Computed properties of CdZn4Se3Te2 (Imm2)

The starting structure is that of CdZn4Se5 (I-4m2), with 2/5 of the Se replaced by Te in one ordered arrangement.

PBEsol: plane-wave DFT (VASP), gave the structure
HSE06: hybrid DFT (VASP), at the PBEsol geometry
PET-OMat-S: machine-learned potential, relaxed for itself

Computing times, on virtual CPUs of a shared Intel Xeon server
Method | k-points | One run
PBEsol (VASP) | 6×6×6 | 5.1 min on 1 CPU
r2SCAN (VASP) | 6×6×6 | 3.5 min on 8 CPUs
mBEEF (VASP) | 6×6×6 | 3.9 min on 8 CPUs
HSE06 (VASP) | 3×3×3 | 4.1 min on 8 CPUs
N12-SX (VASP) | 3×3×3 | 3.8 min on 8 CPUs
PET-OMat-S | n/a | under 1 s on 1 CPU
One run is the wall time to compute the 10-atom cell from scratch, at fixed geometry with those k-points, plus any analysis of its bands, orbitals and charges, which differs between methods.

Spin-orbit coupling is left out of the properties listed below, though the crystal holds Te.

The crystal is orthorhombic (Imm2). Its primitive cell in fractional coordinates:
a, b, c = 4.16, 4.18, 15.052 Å; α, β, γ = 97.98°, 82.06°, 90°
Zn 0.8889 0.1111 0.2223
Zn 0.2983 0.7017 0.4033
Zn 0.7079 0.2921 0.5842
Zn 0.1025 0.8975 0.7951
Se 0.7531 0.7469 0.4939
Se 0.5571 0.9429 0.8858
Se 0.3432 0.1568 0.3135
Cd 0.5029 0.4971 0.9941
Te 0.155 0.345 0.6901
Te 0.9411 0.5589 0.1177

Cd has 2 Se at 2.63 and 2 Te at 2.77 Å.

At 0 K, PBEsol finds no imaginary vibration at the zone centre.

Property | Method and value
Band gap (eV) | PBEsol gives 0.72, HSE06 gives 1.83
Formation energy (eV/atom) | PBEsol gives −0.518, PET-OMat-S gives −0.580
Volume per atom (Å³) | PBEsol gives 25.67, PET-OMat-S gives 27.15
Bulk modulus (GPa) | PBEsol gives 56, PET-OMat-S gives 47
Harmonic-mean electron mass (m_e) | PBEsol gives 0.075
Harmonic-mean hole mass (m_e) | PBEsol gives 0.18

In PBEsol the gap is direct; the valence edge is mainly Te p and Se p; the conduction edge is mainly Zn s and Se s.